Relaxed structures: PdZn5

In PdZn5, a fraction x of the Pd atoms was replaced by Pt. Every composition used one cell of 12 atoms with 2 of these sites, and the atoms and the lattice relaxed.

PdZn5 (P2/m), relaxed in r2SCAN (our DFT code):
{"group": "P2/m", "cell": {"a": 3.857, "b": 3.714, "c": 6.124, "beta": 108.31}, "sites": [["Pd", "1a", 0, 0, 0], ["Zn", "1e", 0.5, 0.5, 0], ["Zn", "2m", 0.3341, 0, 0.6674], ["Zn", "2n", 0.168, 0.5, 0.3362]]}

PdZn5 (P2/m), relaxed in PBEsol (our DFT code):
{"group": "P2/m", "cell": {"a": 3.838, "b": 3.69, "c": 6.107, "beta": 108.3}, "sites": [["Pd", "1a", 0, 0, 0], ["Zn", "1e", 0.5, 0.5, 0], ["Zn", "2m", 0.3337, 0, 0.6681], ["Zn", "2n", 0.1684, 0.5, 0.3365]]}

PdZn5 (P2/m), relaxed in BEEF-vdW (VASP):
{"group": "P2/m", "cell": {"a": 3.956, "b": 3.764, "c": 6.339, "beta": 108.18}, "sites": [["Pd", "1a", 0, 0, 0], ["Zn", "1e", 0.5, 0.5, 0], ["Zn", "2m", 0.3367, 0, 0.6685], ["Zn", "2n", 0.1655, 0.5, 0.336]]}

PdZn5 (P2/m), relaxed in HSE06 (our DFT code):
{"group": "P2/m", "cell": {"a": 3.908, "b": 3.758, "c": 6.2, "beta": 108.32}, "sites": [["Pd", "1a", 0, 0, 0], ["Zn", "1e", 0.5, 0.5, 0], ["Zn", "2m", 0.3342, 0, 0.6694], ["Zn", "2n", 0.1672, 0.5, 0.3341]]}

PdPtZn10 (C2/m), relaxed in PBEsol (our DFT code):
{"group": "C2/m", "cell": {"a": 7.685, "b": 7.365, "c": 6.13, "beta": 108.24}, "sites": [["Pd", "2b", 0, 0.5, 0], ["Pt", "2a", 0, 0, 0], ["Zn", "4e", 0.25, 0.25, 0], ["Zn", "4i", 0.1668, 0.5, 0.6687], ["Zn", "4i", 0.1674, 0, 0.67], ["Zn", "8j", 0.0846, 0.2501, 0.3379]]}

PdPtZn10 (C2/m), relaxed in BEEF-vdW (VASP):
{"group": "C2/m", "cell": {"a": 7.9, "b": 7.545, "c": 6.331, "beta": 108.27}, "sites": [["Pd", "2b", 0, 0.5, 0], ["Pt", "2a", 0, 0, 0], ["Zn", "4e", 0.25, 0.25, 0], ["Zn", "4i", 0.1658, 0.5, 0.6689], ["Zn", "4i", 0.1662, 0, 0.67], ["Zn", "8j", 0.0855, 0.2498, 0.337]]}

PdPtZn10 (C2/m), relaxed in r2SCAN+SOC (our DFT code):
{"group": "C2/m", "cell": {"a": 7.712, "b": 7.418, "c": 6.15, "beta": 108.46}, "sites": [["Pd", "2b", 0, 0.5, 0], ["Pt", "2a", 0, 0, 0], ["Zn", "4e", 0.25, 0.25, 0], ["Zn", "4i", 0.1668, 0.5, 0.668], ["Zn", "4i", 0.167, 0, 0.6702], ["Zn", "8j", 0.0846, 0.2498, 0.3376]]}

PdPtZn10 (C2/m), relaxed in HSE06 (our DFT code):
{"group": "C2/m", "cell": {"a": 7.812, "b": 7.481, "c": 6.226, "beta": 108.14}, "sites": [["Pd", "2b", 0, 0.5, 0], ["Pt", "2a", 0, 0, 0], ["Zn", "4e", 0.25, 0.25, 0], ["Zn", "4i", 0.1675, 0, 0.6724], ["Zn", "4i", 0.1682, 0.5, 0.6703], ["Zn", "8j", 0.0835, 0.2498, 0.3353]]}

PtZn5 (P2/m), relaxed in r2SCAN (our DFT code):
{"group": "P2/m", "cell": {"a": 3.862, "b": 3.716, "c": 6.143, "beta": 108.23}, "sites": [["Pt", "1a", 0, 0, 0], ["Zn", "1e", 0.5, 0.5, 0], ["Zn", "2m", 0.3354, 0, 0.6709], ["Zn", "2n", 0.1687, 0.5, 0.3381]]}

PtZn5 (P2/m), relaxed in PBEsol (our DFT code):
{"group": "P2/m", "cell": {"a": 3.847, "b": 3.696, "c": 6.123, "beta": 108.24}, "sites": [["Pt", "1a", 0, 0, 0], ["Zn", "1e", 0.5, 0.5, 0], ["Zn", "2m", 0.3352, 0, 0.6707], ["Zn", "2n", 0.1691, 0.5, 0.3384]]}

PtZn5 (P2/m), relaxed in r2SCAN+SOC (our DFT code):
{"group": "P2/m", "cell": {"a": 3.861, "b": 3.722, "c": 6.131, "beta": 108.25}, "sites": [["Pt", "1a", 0, 0, 0], ["Zn", "1e", 0.5, 0.5, 0], ["Zn", "2m", 0.3362, 0, 0.6712], ["Zn", "2n", 0.1686, 0.5, 0.3378]]}
